Ag5Cu4 (P31m)

The starting structure is a calculated one from the Open Quantum Materials Database.

r2SCAN: meta-GGA DFT (our DFT code), gave the structure
PBEsol: plane-wave DFT (our DFT code), relaxed for itself
PET-OMat-S: machine-learned potential, relaxed for itself
HSE06: hybrid DFT (our DFT code), relaxed for itself

Computing times, on virtual CPUs of a shared Intel Xeon server
Method | k-points | One run
r2SCAN (our DFT code) | 7×7×5 | 1.7 min on 1 CPU
r2SCAN (VASP) | 7×7×5 | not given
PBEsol (our DFT code) | 7×7×5 | 75 s on 1 CPU
SCAN+rVV10 (VASP) | 7×7×5 | not given
r2SCAN (our DFT code, second run) | 7×7×5 | 70 s on 1 CPU
HSE06 (our DFT code) | 7×7×5 | 89 s on 8 CPUs
PET-OMat-S | n/a | under 1 s on 1 CPU
One run is the wall time to compute the 9-atom cell from scratch, at fixed geometry with those k-points, plus any analysis of its bands, orbitals and charges, which differs between methods.

HSE06 tends to make a metal's bands too wide and its moments too large, so a GGA is often nearer to measurement. The density of states is a broadened average over interpolated bands, and can be 20% or more from the value at the Fermi level itself.

Method | Formation energy (eV/atom) | Bulk modulus (GPa) | Density of states within 0.4 eV of E_F (states/eV per atom)
r2SCAN | 0.123 | n/a | 0.25
PBEsol | 0.107 | 134 | 0.26
PET-OMat-S | 0.104 | 104 | n/a
HSE06 | 0.085 | n/a | 0.21

At 0 K, PBEsol finds no imaginary vibration at the zone centre. In r2SCAN it is unstable against its elements.

The crystal is trigonal (P31m). Its primitive cell in extended XYZ format, in Å:
9
Lattice="4.8356 0 0 -2.4178 4.1878 0 0 0 6.6071" pbc="T T T"
Cu 0 0 6.586
Cu 1.527 0 2.041
Cu -0.764 1.323 2.041
Cu 1.654 2.865 2.041
Ag 0 2.792 6.58
Ag 2.418 1.396 6.58
Ag 3.232 0 4.21
Ag -1.616 2.799 4.21
Ag 0.802 1.389 4.21